YGaO2Te (P4mm)

YGaO2Te was derived from YAlO2S (P4mm) by replacing Al by Ga, then replacing S by Te.

r2SCAN: meta-GGA DFT (our DFT code), gave the structure
PBEsol: plane-wave DFT (VASP), relaxed for itself
SevenNet-0: machine-learned potential, relaxed for itself
HSE06: hybrid DFT (our DFT code), relaxed for itself

Computing times, on virtual CPUs of a shared AMD EPYC server
Method | k-points | One run
r2SCAN (our DFT code) | 10×10×7 | 48 s on 1 CPU
r2SCAN (VASP) | 10×10×7 | not given
PBEsol (VASP) | 10×10×7 | not given
r2SCAN (our DFT code, second run) | 10×10×7 | 35 s on 1 CPU
TM (VASP) | 10×10×7 | not given
HSE06 (our DFT code) | 10×10×7 | 48 s on 6 CPUs
SevenNet-0 | n/a | under 1 s on 1 CPU
One run is the wall time to compute the 5-atom cell from scratch, at fixed geometry with those k-points, plus any analysis of its bands, orbitals and charges, which differs between methods.

A machine-learned potential finds that this structure, once disturbed, distorts and gains at least 20 meV per atom. HSE06 tends to make a metal's bands too wide and its moments too large, so a GGA is often nearer to measurement. The density of states is a broadened average over interpolated bands, and can be 20% or more from the value at the Fermi level itself.

data_YGaO2Te
_symmetry_space_group_name_H-M 'P4mm'
_symmetry_Int_Tables_number 99
_cell_length_a 3.842
_cell_length_b 3.842
_cell_length_c 6.143
_cell_angle_alpha 90
_cell_angle_beta 90
_cell_angle_gamma 90
loop_
_atom_site_label
_atom_site_fract_x
_atom_site_fract_y
_atom_site_fract_z
O1 0 0.5 0.2381
Ga1 0.5 0.5 0.3457
Te1 0.5 0.5 0.7617
Y1 0 0 0.0409

Property | r2SCAN | PBEsol | SevenNet-0 | HSE06
Formation energy (eV/atom) | −2.282 | −2.135 | −2.043 | −2.196
Volume per atom (Å³) | 18.13 | 17.92 | 19.45 | 18.04
Bulk modulus (GPa) | n/a | n/a | 68 | 99
Density of states at E_F (states/eV per atom) | 0.09 | 0.15 | n/a | n/a
Shear modulus (GPa) | n/a | n/a | 22 | 49
Debye temperature from elasticity (K) | n/a | n/a | 252 | 367

It has no band gap in r2SCAN, and the states at the Fermi level are mainly Te p.

At 0 K, PBEsol finds no imaginary vibration at the zone centre, though SevenNet-0 finds it unstable, with imaginary vibration in a supercell of 40 atoms (down to 159i cm⁻¹).